Relaxed structures: Cd4S3Se

The amount of Au in Cd4S3Se was varied, by putting it in place of one Cd atom (site 4 of 4) in cells of 32 and 8 atoms. In each cell the atoms and the lattice relaxed.

Au substituting for Cd (site 4 of 4) in Cd4S3Se (P3m1), 6.25% Au, spin-polarized, relaxed in PBEsol (GPAW) (doubtful):
{"group": "P3m1", "cell": {"a": 8.282, "c": 13.6}, "sites": [["Au", "1a", 0, 0, 0.2523], ["Cd", "1a", 0, 0, 0.7414], ["Cd", "1b", "1/3", "2/3", 0.0099], ["Cd", "1b", "1/3", "2/3", 0.4966], ["Cd", "3d", 0.0006, 0.5003, 0.741], ["Cd", "3d", 0.3308, 0.1654, 0.0087], ["Cd", "3d", 0.3326, 0.1663, 0.4958], ["Cd", "3d", 0.5012, 0.0025, 0.2536], ["S", "1a", 0, 0, 0.0693], ["S", "1a", 0, 0, 0.557], ["S", "1b", "1/3", "2/3", 0.3112], ["S", "3d", 0.3266, 0.1633, 0.3108], ["S", "3d", 0.5001, 0.0002, 0.5563], ["S", "3d", 0.5005, 0.0009, 0.0677], ["Se", "1b", "1/3", "2/3", 0.8157], ["Se", "3d", 0.3337, 0.1669, 0.8149]]}

Au substituting for Cd (site 4 of 4) in Cd4S3Se (P3m1), 25% Au, spin-polarized, relaxed in PBEsol (GPAW) (doubtful):
8
Lattice="2.0539 -3.5575 0 -4.1079 0 0 0 0 -13.5019" pbc="T T T"
Se -2.054 -1.186 -11.028
Cd 0 -2.372 -9.992
S 0 -2.372 -7.487
Cd -2.054 -1.186 -6.632
S -2.054 -1.186 -4.101
Au 0 -2.372 -3.502
S 0 -2.372 -0.979
Cd -2.054 -1.186 -0.161
